Relaxed structures: Hg5Se2Te3

Films of Hg5Se2Te3 with (11-20) faces were cut to different thicknesses. Each has the bulk's composition, and bare surfaces. Indices refer to the conventional cell of the ordered crystal (R3m). On the cubic axes of the simpler crystal in which Se and Te aren't told apart, (11-20) is of the type {110}. The in-plane lattice was held at the bulk's, and all atoms relaxed.

Hg5Se2Te3 (R3m), relaxed in PBE:
{"group": "R3m", "cell": {"a": 4.599, "c": 56.216}, "sites": [["Hg", "3a", 0, 0, 0.0028], ["Hg", "3a", 0, 0, 0.1972], ["Hg", "3a", 0, 0, 0.3987], ["Hg", "3a", 0, 0, 0.6003], ["Hg", "3a", 0, 0, 0.8014], ["Se", "3a", 0, 0, 0.0509], ["Se", "3a", 0, 0, 0.8495], ["Te", "3a", 0, 0, 0.2484], ["Te", "3a", 0, 0, 0.4498], ["Te", "3a", 0, 0, 0.6511]]}

The (11-20) surface of Hg5Se2Te3 (R3m), 4.6 Å film, relaxed in PBE:
20
Lattice="18.9258 0 0 -1.1177 7.8875 0 0 0 15.2997" pbc="T T F"
Te 12.401 0.24 6.179
Te 4.621 1.883 6.197
Te 0.11 6.488 6.158
Se 15.743 3.331 6.435
Se 7.971 4.972 6.434
Hg 2.615 7.281 7.211
Hg 14.91 0.928 7.265
Hg 7.136 2.572 7.27
Hg 18.157 4.068 7.307
Hg 10.387 5.702 7.297
Hg 18.716 0.124 7.992
Hg 10.946 1.758 8.003
Hg 14.351 4.872 8.035
Hg 6.577 6.515 8.03
Hg 3.174 3.337 8.089
Se 8.53 1.028 8.866
Se 15.184 7.275 8.865
Te 0.668 2.545 9.141
Te 11.842 4.184 9.121
Te 4.062 5.827 9.103

The (11-20) surface of Hg5Se2Te3 (R3m), 6.9 Å film, relaxed in PBE:
30
Lattice="18.9258 0 0 -1.1177 7.8875 0 0 0 17.5993" pbc="T T F"
Te -0.108 6.712 6.242
Te 12.265 0.432 6.259
Te 4.554 2.016 6.258
Se 15.597 3.459 6.462
Se 7.826 5.073 6.463
Hg 2.542 7.325 6.921
Hg 18.102 4.112 6.977
Hg 10.325 5.752 6.958
Hg 14.904 0.963 7.067
Hg 7.187 2.563 7.068
Se 8.531 1.018 8.8
Hg 11.299 1.352 8.8
Te 0.697 2.59 8.8
Hg 3.611 2.935 8.8
Te 11.818 4.212 8.8
Hg 14.7 4.498 8.8
Te 4.037 5.82 8.8
Hg 6.926 6.115 8.8
Se 15.13 7.3 8.8
Hg -1.028 7.627 8.8
Hg 14.904 0.963 10.532
Hg 7.187 2.563 10.532
Hg 18.102 4.112 10.623
Hg 10.325 5.752 10.641
Hg 2.542 7.325 10.678
Se 15.597 3.459 11.137
Se 7.826 5.073 11.137
Te 12.265 0.432 11.34
Te 4.554 2.016 11.342
Te -0.108 6.712 11.357

The (11-20) surface of Hg5Se2Te3 (R3m), 9.2 Å film, relaxed in PBE:
40
Lattice="18.9258 0 0 -1.1177 7.8875 0 0 0 19.899" pbc="T T F"
Te 12.374 0.297 6.134
Te 4.623 1.931 6.141
Te 0.027 6.565 6.083
Se 15.665 3.367 6.433
Se 7.924 4.99 6.426
Hg 2.577 7.306 7.056
Hg 7.137 2.56 7.25
Hg 18.12 4.105 7.166
Hg 10.373 5.728 7.171
Hg 14.887 0.933 7.254
Hg 11.037 1.606 8.213
Hg 6.714 6.453 8.239
Hg 17.674 7.877 8.197
Hg 3.311 3.189 8.275
Hg 14.468 4.812 8.272
Se 8.499 1.073 8.944
Se 15.138 7.333 8.942
Te 0.623 2.605 9.027
Te 11.791 4.223 9.041
Te 4.023 5.866 8.977
Te 12.35 0.279 10.858
Te 4.582 1.923 10.922
Te 0.064 6.548 10.872
Se 15.697 3.389 10.957
Se 7.94 5.017 10.955
Hg 15.026 0.868 11.627
Hg 2.753 7.133 11.624
Hg 7.273 2.51 11.66
Hg 18.233 3.933 11.702
Hg 10.479 5.549 11.686
Hg 14.328 4.877 12.646
Hg 6.578 6.503 12.649
Hg 18.679 0.161 12.733
Hg 10.931 1.784 12.728
Hg 3.136 3.362 12.843
Se 8.483 1.046 13.473
Se 15.106 7.311 13.466
Te 0.586 2.621 13.816
Te 11.815 4.241 13.765
Te 4.064 5.875 13.758
